Relaxed structures: GeBi2I2

Sheets with different numbers of (0001) layers were taken from layered GeBi2I2, stacked as in the bulk. Indices refer to the conventional cell of the ordered crystal (R-3m). Each sheet stands free in vacuum, and its atoms and in-plane lattice relaxed.

A sheet of GeBi2I2 (R-3m), 1 layer, relaxed in PBE+D3(BJ) (VASP):
5
Lattice="4.3016 0 0 -2.1508 3.7253 0 0 0 20.3041" pbc="T T F"
I 0 2.484 6.49
Bi 2.151 1.242 8.607
Ge 0 0 10.152
Bi 0 2.484 11.697
I 2.151 1.242 13.814

A sheet of GeBi2I2 (R-3m), 2 layers, relaxed in PBE+D3(BJ) (VASP):
10
Lattice="4.3001 0 0 -2.15 3.724 0 0 0 30.7623" pbc="T T F"
I 0 2.483 6.464
Bi 2.15 1.241 8.58
Ge 0 0 10.125
Bi 0 2.483 11.672
I 2.15 1.241 13.785
I 0 0 16.978
Bi 0 2.483 19.091
Ge 2.15 1.241 20.637
Bi 0 0 22.182
I 0 2.483 24.299
